Relaxed structures: In4PAsSb2

Biaxial strain was applied to In4PAsSb2 in the (001) plane. Positive strain is tensile. Indices refer to the conventional cell of the ordered crystal (Cm). The atoms and the rest of the lattice relaxed, so that the only stress is the imposed one.

In4PAsSb2 (Cm), +1% biaxial strain in the (001) plane, relaxed in PBEsol (VASP):
{"group": "Cm", "cell": {"a": 14.853, "b": 4.464, "c": 7.595, "beta": 100.61}, "sites": [["As", "2a", 0.3125, 0, 0.437], ["In", "2a", 0.2582, 0.5, 0.2455], ["In", "2a", 0.2587, 0, 0.7596], ["In", "2a", 0.4869, 0.5, 0.9976], ["In", "2a", 0.4937, 0, 0.4982], ["P", "2a", 0.3117, 0.5, 0.9359], ["Sb", "2a", 0.0636, 0.5, 0.1845], ["Sb", "2a", 0.0646, 0, 0.6917]]}

In4PAsSb2 (Cm), +2% biaxial strain in the (001) plane, relaxed in PBEsol (VASP):
{"group": "Cm", "cell": {"a": 15.0, "b": 4.508, "c": 7.538, "beta": 101.24}, "sites": [["As", "2a", 0.3129, 0, 0.436], ["In", "2a", 0.2578, 0.5, 0.2449], ["In", "2a", 0.2585, 0, 0.7589], ["In", "2a", 0.4867, 0.5, 0.9988], ["In", "2a", 0.4936, 0, 0.4995], ["P", "2a", 0.312, 0.5, 0.9349], ["Sb", "2a", 0.0637, 0.5, 0.1848], ["Sb", "2a", 0.0648, 0, 0.6922]]}

In4PAsSb2 (Cm), +3% biaxial strain in the (001) plane, relaxed in PBEsol (VASP):
{"group": "Cm", "cell": {"a": 15.148, "b": 4.552, "c": 7.483, "beta": 101.89}, "sites": [["As", "2a", 0.3133, 0, 0.4351], ["In", "2a", 0.2576, 0.5, 0.2445], ["In", "2a", 0.2583, 0, 0.7584], ["In", "2a", 0.4864, 0.5, 0.9998], ["In", "2a", 0.4934, 0, 0.5006], ["P", "2a", 0.3122, 0.5, 0.9341], ["Sb", "2a", 0.0638, 0.5, 0.1848], ["Sb", "2a", 0.065, 0, 0.6927]]}

In4PAsSb2 (Cm), +3% biaxial strain in the (001) plane, other dimensions held, relaxed in PBEsol (VASP):
{"group": "Cm", "cell": {"a": 15.147, "b": 4.552, "c": 7.662, "beta": 100.3}, "sites": [["As", "2a", 0.3133, 0, 0.4367], ["In", "2a", 0.2577, 0.5, 0.246], ["In", "2a", 0.2584, 0, 0.7599], ["In", "2a", 0.487, 0.5, 0.9983], ["In", "2a", 0.4937, 0, 0.4989], ["P", "2a", 0.3125, 0.5, 0.9362], ["Sb", "2a", 0.0632, 0.5, 0.1834], ["Sb", "2a", 0.0643, 0, 0.6905]]}
